Computed properties of NbRu2Pt (P4/mmm)

The starting structure is a calculated one from the Alexandria database (agm002377249).

r2SCAN: meta-GGA DFT (our DFT code), gave the structure
PBEsol: plane-wave DFT (our DFT code), relaxed for itself

Computing times, on virtual CPUs of a shared AMD EPYC server
Method | k-points | One run
r2SCAN (our DFT code) | 10×10×10 | 40 s on 1 CPU
PBEsol (our DFT code) | 10×10×10 | 17 s on 1 CPU
TM (VASP) | 10×10×10 | not given
LAK (VASP) | 10×10×10 | not given
HSE06 (our DFT code) | 8×8×8 | 42 s on 4 CPUs
One run is the wall time to compute the 4-atom cell from scratch, at fixed geometry with those k-points, plus any analysis of its bands, orbitals and charges, which differs between methods.

The plasma energy is the unscreened one, from the bands' slopes on the Fermi surface, which was sampled on a fine grid of its own, and not on the k-mesh. It is not the plasmon's energy, which is shifted by transitions between bands. Among metals that have been measured, Drude fits to optical data mostly come within 10% of such values for simple and noble metals. They are up to about 40% lower for transition metals and their compounds, and lower still for strongly correlated ones. The mean over directions is a root mean square. Spin-orbit coupling can matter with Pt: in tests on metals with 5d elements, it lowered the plasma energy by 5% typically and 17% at most. The resistivity is only the part that phonons cause in a perfect, ordered crystal, by the Boltzmann equation with harmonic phonons and no thermal expansion. In tests, half of 74 compounds measured 1.1 to 2 times r2SCAN's value, or 1.2 to 2.1 times PBEsol's, in part from their defects. A quarter measured more, carbides often several times as much, and a few about a third less than was computed. Spin-orbit coupling is left out, and can matter with Pt: in tests with Ta, W, Re, Ir and Pt, leaving it out put the resistivity 4 to 36% low. The mean over directions is the inverse of the mean conductivity, and is near a polycrystal's value.

data_NbRu2Pt
_symmetry_space_group_name_H-M 'P4/mmm'
_symmetry_Int_Tables_number 123
_cell_length_a 3.918
_cell_length_b 3.918
_cell_length_c 3.848
_cell_angle_alpha 90
_cell_angle_beta 90
_cell_angle_gamma 90
loop_
_atom_site_label
_atom_site_fract_x
_atom_site_fract_y
_atom_site_fract_z
Nb1 0 0 0
Ru1 0 0.5 0.5
Pt1 0.5 0.5 0

Method | Formation energy (eV/atom) | Volume per atom (Å³) | Resistivity from phonons at 300 K (mean over directions), in μΩ cm | Drude plasma energy (mean over directions), in eV
r2SCAN | −0.444 | 14.77 | 11.6 | 6.09
PBEsol | −0.408 | 14.53 | 12.0 | 6.02

It has no band gap in r2SCAN, and the states at the Fermi level are mainly Ru d. It has none in HSE06 either.

At 0 K, r2SCAN finds no imaginary vibration in a supercell of 144 atoms.